Pb2YInSe5 (Cmc21)

Pb2YInSe5 was built from Ba2YInSe5 (Cmc21) by replacing Ba by Pb.

We optimised the atoms and lattice with plane-wave PBEsol in VASP, keeping the symmetry. We then ran the hybrid HSE06@PBE (GPAW) on the result. For comparison we relaxed it with the machine-learned potential MACE-MPA-0.

Computing times, on virtual CPUs of a shared server
Method | k-points | One run
PBEsol (VASP) | 5×5×2 | not given
r2SCAN (VASP) | 5×5×2 | not given
HSE06@PBE (GPAW) | 3×3×1 | 6.1 min on 6 CPUs
MACE-MPA-0 | n/a | under 1 s on 1 CPU
One run is the wall time to compute the 18-atom cell from scratch, at fixed geometry with those k-points, plus any analysis of its bands, orbitals and charges, which differs between methods.

The HSE06@PBE k-mesh misses a band edge, which was reached by a step of 0.15 eV along the PBEsol bands. Spin-orbit coupling is left out of the properties listed below, though the crystal holds Pb.

The crystal is orthorhombic (Cmc21). Its primitive cell in POSCAR format:
Pb2YInSe5
1.0
-4.1017 0 0
-2.0508 -9.0415 0
0 0 12.9825
Se Y In Pb
10 2 2 4
Direct
0.639 0.722 0.5074
0.361 0.278 0.0074
0.711 0.5781 0.1681
0.289 0.4219 0.6681
0.6875 0.6251 0.8659
0.3125 0.3749 0.3659
0.4841 0.0319 0.761
0.5159 0.9681 0.261
0.9543 0.0914 0.557
0.0457 0.9086 0.057
0.7939 0.4123 0.5174
0.2061 0.5877 0.0174
0.5474 0.9052 0.9343
0.4526 0.0948 0.4343
0.87 0.2601 0.8138
0.13 0.7399 0.3138
0.8738 0.2523 0.1682
0.1262 0.7477 0.6682

Band gap (eV): PBEsol gives 1.26, HSE06@PBE gives 1.90
Formation energy (eV/atom): PBEsol gives −0.891, MACE-MPA-0 gives −0.921
Volume per atom (Å³): PBEsol gives 26.75, MACE-MPA-0 gives 29.79
Bulk modulus (GPa): MACE-MPA-0 gives 17

In PBEsol the gap is nearly direct; the valence edge is mainly Se p; the conduction edge is mainly Pb p, Se p and In s.

At 0 K, MACE-MPA-0 finds no imaginary vibration in a supercell of 72 atoms.